Relaxed structures: SrZrPt2Bi2

Biaxial strain was applied to SrZrPt2Bi2 in the (0001) plane. Positive strain is tensile. Indices refer to the conventional cell of the ordered crystal (R3m). The atoms and the rest of the lattice relaxed, so that the only stress is the imposed one.

SrZrPt2Bi2 (R3m), +0.75% biaxial strain in the (0001) plane, relaxed in PBEsol (Quantum ESPRESSO):
{"group": "R3m", "cell": {"a": 4.706, "c": 23.771}, "sites": [["Bi", "3a", 0, 0, 0.1247], ["Bi", "3a", 0, 0, 0.6298], ["Pt", "3a", 0, 0, 0.0089], ["Pt", "3a", 0, 0, 0.4843], ["Sr", "3a", 0, 0, 0.8765], ["Zr", "3a", 0, 0, 0.3757]]}

SrZrPt2Bi2 (R3m), +1.5% biaxial strain in the (0001) plane, relaxed in PBEsol (Quantum ESPRESSO):
{"group": "R3m", "cell": {"a": 4.741, "c": 23.567}, "sites": [["Bi", "3a", 0, 0, 0.3704], ["Bi", "3a", 0, 0, 0.8747], ["Pt", "3a", 0, 0, 0.5154], ["Pt", "3a", 0, 0, 0.9911], ["Sr", "3a", 0, 0, 0.1238], ["Zr", "3a", 0, 0, 0.6247]]}

SrZrPt2Bi2 (R3m), +2.25% biaxial strain in the (0001) plane, relaxed in PBEsol (Quantum ESPRESSO):
{"group": "R3m", "cell": {"a": 4.776, "c": 23.37}, "sites": [["Bi", "3a", 0, 0, 0.3705], ["Bi", "3a", 0, 0, 0.874], ["Pt", "3a", 0, 0, 0.5151], ["Pt", "3a", 0, 0, 0.9911], ["Sr", "3a", 0, 0, 0.1241], ["Zr", "3a", 0, 0, 0.6251]]}

SrZrPt2Bi2 (R3m), +2.25% biaxial strain in the (0001) plane, other dimensions held, relaxed in PBEsol (Quantum ESPRESSO):
{"group": "R3m", "cell": {"a": 4.776, "c": 23.983}, "sites": [["Bi", "3a", 0, 0, 0.3688], ["Bi", "3a", 0, 0, 0.8753], ["Pt", "3a", 0, 0, 0.5174], ["Pt", "3a", 0, 0, 0.9903], ["Sr", "3a", 0, 0, 0.1237], ["Zr", "3a", 0, 0, 0.6245]]}
